Crystal record: NaFeMnO4 (Imma)

This crystal was derived from LiFeMnO4 (Imma) by replacing Li by Na.

The geometry is from PBE (VASP, 520 eV cutoff) under symmetry constraints. Values from the machine-learned potential PET-OMat-S follow a separate relaxation.

Computing times, on virtual CPUs of a shared server
Method | k-points | One run
PBE (VASP) | 7×7×7 | 3.6 min on 16 CPUs
PET-OMat-S | n/a | 1.3 s on 1 CPU
One run is the wall time to compute the 14-atom cell from scratch, at fixed geometry with those k-points, plus any analysis of its bands, orbitals and charges, which differs between methods.

The density of states is a broadened average over interpolated bands, and can be 20% or more from the value at the Fermi level itself. PBE often misses the gap of magnetic compounds like this one. The formation energy's elemental references include antiferromagnetic fcc Mn. Bulk NaFeMnO4 was computed with parallel spins. At its relaxed geometry under PBE, one antiparallel start ends about 55 meV per magnetic atom lower, so the moment, gap and stability given are not the ground state's.

data_NaFeMnO4
_symmetry_space_group_name_H-M 'Imma'
_symmetry_Int_Tables_number 74
_cell_length_a 5.908
_cell_length_b 6.03
_cell_length_c 8.946
_cell_angle_alpha 90
_cell_angle_beta 90
_cell_angle_gamma 90
loop_
_atom_site_label
_atom_site_fract_x
_atom_site_fract_y
_atom_site_fract_z
Na1 0 0.25 0.3802
O1 0.2184 0.75 0.0342
O2 0 0.5428 0.2398
Mn1 0.25 0.25 0.75
Fe1 0 0 0

At 0 K, PET-OMat-S finds no imaginary vibration at the zone centre.

Property | Method and value
Formation energy (eV/atom) | PBE gives −1.514
Spin moment per atom (μB) | PBE gives 1.03
Volume per atom (Å³) | PBE gives 11.38, PET-OMat-S gives 11.60
Bulk modulus (GPa) | PET-OMat-S gives 120
Density of states within 0.4 eV of E_F (states/eV per atom) | PBE gives 0.45

It has no band gap in PBE, and the states at the Fermi level are mainly Fe d and O p.